Relaxed structures: NbVC

Biaxial strain was applied to NbVC in the (11-20) plane. Positive strain is tensile. The atoms and the rest of the lattice relaxed, so that the only stress is the imposed one.

NbVC (P3m1), +1.5% biaxial strain in the (11-20) plane, relaxed in PBEsol (VASP):
{"group": "Cm", "cell": {"a": 5.272, "b": 2.972, "c": 4.789, "beta": 90.0}, "sites": [["C", "2a", 0.0004, 0, 0.983], ["Nb", "2a", 0.3332, 0, 0.2572], ["V", "2a", 0.1664, 0.5, 0.7598]]}

NbVC (P3m1), +3% biaxial strain in the (11-20) plane, relaxed in PBEsol (VASP):
{"group": "Cm", "cell": {"a": 5.35, "b": 2.949, "c": 4.86, "beta": 90.0}, "sites": [["C", "2a", 0.0007, 0, 0.9829], ["Nb", "2a", 0.3329, 0, 0.2551], ["V", "2a", 0.1664, 0.5, 0.762]]}

NbVC (P3m1), +4.5% biaxial strain in the (11-20) plane, relaxed in PBEsol (VASP):
{"group": "Cm", "cell": {"a": 5.428, "b": 2.93, "c": 4.93, "beta": 90.0}, "sites": [["C", "2a", 0.0012, 0, 0.9829], ["Nb", "2a", 0.3328, 0, 0.2526], ["V", "2a", 0.166, 0.5, 0.7645]]}

NbVC (P3m1), +4.5% biaxial strain in the (11-20) plane, other dimensions held, relaxed in PBEsol (VASP):
{"group": "Cm", "cell": {"a": 5.428, "b": 2.999, "c": 4.93, "beta": 90.0}, "sites": [["C", "2a", 0.0009, 0, 0.9837], ["Nb", "2a", 0.3332, 0, 0.2504], ["V", "2a", 0.166, 0.5, 0.7659]]}
